Relaxed structures: InAlN2

In InAlN2, every Al atom was replaced by Sc or Ga. Each began in the structure of InAlN2, and the atoms and the lattice relaxed within its symmetry.

InAlN2 (P3m1), relaxed in PBE (SIESTA):
{"group": "P3m1", "cell": {"a": 3.347, "c": 5.518}, "sites": [["Al", "1a", 0, 0, 0.5043], ["In", "1c", "2/3", "1/3", 0.0047], ["N", "1a", 0, 0, 0.8457], ["N", "1c", "2/3", "1/3", 0.4054]]}

InScN2 (P3m1), relaxed in LDA (GPAW):
{"group": "P3m1", "cell": {"a": 3.498, "c": 5.375}, "sites": [["In", "1c", "2/3", "1/3", 0.9967], ["N", "1a", 0, 0, 0.8756], ["N", "1c", "2/3", "1/3", 0.3972], ["Sc", "1a", 0, 0, 0.4905]]}

InGaN2 (P3m1), relaxed in PBE (SIESTA):
{"group": "P3m1", "cell": {"a": 3.415, "c": 5.587}, "sites": [["Ga", "1a", 0, 0, 0.5047], ["In", "1c", "2/3", "1/3", 0.0027], ["N", "1a", 0, 0, 0.8549], ["N", "1c", "2/3", "1/3", 0.3977]]}

InScN2 (P3m1), held on the lattice of InAlN2, relaxed in LDA (GPAW):
{"group": "P3m1", "cell": {"a": 3.277, "c": 5.398}, "sites": [["In", "1c", "2/3", "1/3", 0.0064], ["N", "1a", 0, 0, 0.867], ["N", "1c", "2/3", "1/3", 0.388], ["Sc", "1a", 0, 0, 0.4986]]}

InScN2 (P3m1), held on the lattice of InAlN2, relaxed in r2SCAN (VASP):
{"group": "P3m1", "cell": {"a": 3.309, "c": 5.456}, "sites": [["In", "1c", "2/3", "1/3", 0.0064], ["N", "1a", 0, 0, 0.8677], ["N", "1c", "2/3", "1/3", 0.3869], ["Sc", "1a", 0, 0, 0.499]]}

InScN2 (P3m1), held on the lattice of InAlN2, relaxed in PBE (SIESTA):
{"group": "P3m1", "cell": {"a": 3.347, "c": 5.518}, "sites": [["In", "1c", "2/3", "1/3", 0.0072], ["N", "1a", 0, 0, 0.8646], ["N", "1c", "2/3", "1/3", 0.3902], ["Sc", "1a", 0, 0, 0.498]]}
